Tetragonal YZnRhSi2 from first principles

YZnRhSi2 was derived from YIrRhSi2 (I-4m2) by replacing Ir by Zn.

Method
Our DFT code relaxed the cell in r2SCAN, with our DFT code's soft PAW datasets, plane waves to 500 eV, Gaussian smearing of 0.1 eV. A copy was also relaxed with PBEsol (our DFT code).

Computing times, on virtual CPUs of a shared AMD EPYC server
Method | k-points | One run
r2SCAN (our DFT code) | 10×10×10 | 45 s on 1 CPU
PBEsol (our DFT code) | 10×10×10 | 28 s on 1 CPU
rSCAN (GPAW) | 10×10×10 | not given
MS-B86bl (VASP) | 10×10×10 | not given
HSE06 (our DFT code) | 8×8×8 | 88 s on 4 CPUs
PBEsol+DMFT (w2dynamics) | 12×12×12 | not given
One run is the wall time to compute the 5-atom cell from scratch, at fixed geometry with those k-points, plus any analysis of its bands, orbitals and charges, which differs between methods. DMFT's k-points and times are for primitive cells, which can have fewer atoms, and one run covers its bands and all the iterations of its loop.

The plasma energy is the unscreened one, from the bands' slopes on the Fermi surface, which was sampled on a fine grid of its own, and not on the k-mesh. It is not the plasmon's energy, which is shifted by transitions between bands. Among metals that have been measured, Drude fits to optical data mostly come within 10% of such values for simple and noble metals. They are up to about 40% lower for transition metals and their compounds, and lower still for strongly correlated ones. The mean over directions is a root mean square. The resistivity is only the part that phonons cause in a perfect, ordered crystal, by the Boltzmann equation with harmonic phonons and no thermal expansion. In tests, half of 74 compounds measured 1.1 to 2 times r2SCAN's value, or 1.2 to 2.1 times PBEsol's, in part from their defects. A quarter measured more, carbides often several times as much, and a few about a third less than was computed. The mean over directions is the inverse of the mean conductivity, and is near a polycrystal's value.

Structure
The crystal is tetragonal (I-4m2). Its primitive cell in POSCAR format:
YZnRhSi2
1.0
0 -3.9755 0
-3.9755 0 0
1.9877 -1.9877 -5.1886
Si Y Rh Zn
2 1 1 1
Direct
0.3865 0.6135 0.2269
0.6135 0.3865 0.7731
0 0 0
0.25 0.25 0.5
0.75 0.75 0.5

Properties
Property | Method and value
Formation energy (eV/atom) | r2SCAN gives −0.837, PBEsol gives −0.836
Volume per atom (Å³) | r2SCAN gives 16.40, PBEsol gives 16.08
Resistivity from phonons at 300 K (mean over directions), in μΩ cm | r2SCAN gives 21.0, PBEsol gives 21.3
Drude plasma energy (mean over directions), in eV | r2SCAN gives 4.28, PBEsol gives 4.13

It has no band gap in r2SCAN. It has none in HSE06 either. Dynamical mean-field theory (PBEsol+DMFT in w2dynamics; U = 4.5 eV and J = 0.67 eV on Rh d) describes the paramagnet at 600 K. Such results depend on U and J. The paramagnet is a Fermi liquid. It has a mass enhancement of 1.0 and no large unscreened d moment.

Stability
At 0 K, r2SCAN finds no imaginary vibration in a supercell of 320 atoms.